Relaxed structures: Al2PAs

In Al2PAs, every As atom was replaced by Sb or Bi. Each began in the structure of Al2PAs, and the atoms and the lattice relaxed within its symmetry.

Al2PSb (P3m1), relaxed in PBEsol:
{"group": "P3m1", "cell": {"a": 4.103, "c": 20.214}, "sites": [["Al", "1a", 0, 0, 0.5134], ["Al", "1a", 0, 0, 0.998], ["Al", "1b", "1/3", "2/3", 0.1801], ["Al", "1b", "1/3", "2/3", 0.6644], ["Al", "1c", "2/3", "1/3", 0.3309], ["Al", "1c", "2/3", "1/3", 0.8157], ["P", "1a", 0, 0, 0.6307], ["P", "1b", "1/3", "2/3", 0.2974], ["P", "1b", "1/3", "2/3", 0.7819], ["Sb", "1a", 0, 0, 0.1287], ["Sb", "1c", "2/3", "1/3", 0.462], ["Sb", "1c", "2/3", "1/3", 0.9469]]}

Al2PSb (P3m1), held on the lattice of Al2PAs, relaxed in PBEsol:
{"group": "P3m1", "cell": {"a": 3.94, "c": 19.294}, "sites": [["Al", "1a", 0, 0, 0.5149], ["Al", "1a", 0, 0, 0.9976], ["Al", "1b", "1/3", "2/3", 0.1817], ["Al", "1b", "1/3", "2/3", 0.6635], ["Al", "1c", "2/3", "1/3", 0.3303], ["Al", "1c", "2/3", "1/3", 0.8127], ["P", "1a", 0, 0, 0.6331], ["P", "1b", "1/3", "2/3", 0.2999], ["P", "1b", "1/3", "2/3", 0.7824], ["Sb", "1a", 0, 0, 0.1281], ["Sb", "1c", "2/3", "1/3", 0.4615], ["Sb", "1c", "2/3", "1/3", 0.9444]]}
